Sc3Zr (P4/mmm)

Sc3Zr was modelled from Mg3Zr (P4/mmm) by replacing Mg by Sc.

We optimised the atoms and lattice with plane-wave r2SCAN in our DFT code, keeping the symmetry. For comparison we relaxed it with PBEsol (our DFT code).

Computing times, on virtual CPUs of a shared AMD EPYC server
Method | k-points | One run
r2SCAN (our DFT code) | 12×12×5 | 27 s on 1 CPU
PBEsol (our DFT code) | 12×12×5 | 37 s on 1 CPU
SCAN+rVV10 (VASP) | 12×12×5 | not given
rSCAN (VASP) | 12×12×5 | not given
HSE06 (our DFT code) | 10×10×4 | 43 s on 4 CPUs
One run is the wall time to compute the 4-atom cell from scratch, at fixed geometry with those k-points, plus any analysis of its bands, orbitals and charges, which differs between methods.

The plasma energy is the unscreened one, from the bands' slopes on the Fermi surface, which was sampled on a fine grid of its own, and not on the k-mesh. It is not the plasmon's energy, which is shifted by transitions between bands. Among metals that have been measured, Drude fits to optical data mostly come within 10% of such values for simple and noble metals. They are up to about 40% lower for transition metals and their compounds, and lower still for strongly correlated ones. The mean over directions is a root mean square. The resistivity is only the part that phonons cause in a perfect, ordered crystal, by the Boltzmann equation with harmonic phonons and no thermal expansion. In tests, half of 74 compounds measured 1.1 to 2 times r2SCAN's value, or 1.2 to 2.1 times PBEsol's, in part from their defects. A quarter measured more, carbides often several times as much, and a few about a third less than was computed. With a mean free path under about 3 nm a real metal's resistivity begins to saturate. That is left out, and may be why PBEsol puts titanium's and vanadium's about 25% high. Vanadium's is 60% high in r2SCAN, which makes its coupling too strong. The mean over directions is the inverse of the mean conductivity, and is near a polycrystal's value.

Method | Formation energy (eV/atom) | Volume per atom (Å³) | Resistivity from phonons at 300 K (mean over directions), in μΩ cm | Drude plasma energy (mean over directions), in eV
r2SCAN | 0.038 | 24.40 | 73.2 | 3.41
PBEsol | 0.024 | 23.09 | 63.8 | 3.48

It has no band gap in r2SCAN, and the states at the Fermi level are mainly Sc d and Zr d. It has none in HSE06 either.

At 0 K, r2SCAN finds no imaginary vibration in a supercell of 128 atoms. In r2SCAN it is unstable against its elements.

{"space_group": "P4/mmm (No. 123)", "abc_angstrom": [3.244, 3.244, 9.272], "angles": [90, 90, 90], "sites": [["Sc", "1a", 0, 0, 0], ["Sc", "2h", 0.5, 0.5, 0.2603], ["Zr", "1b", 0, 0, 0.5]]}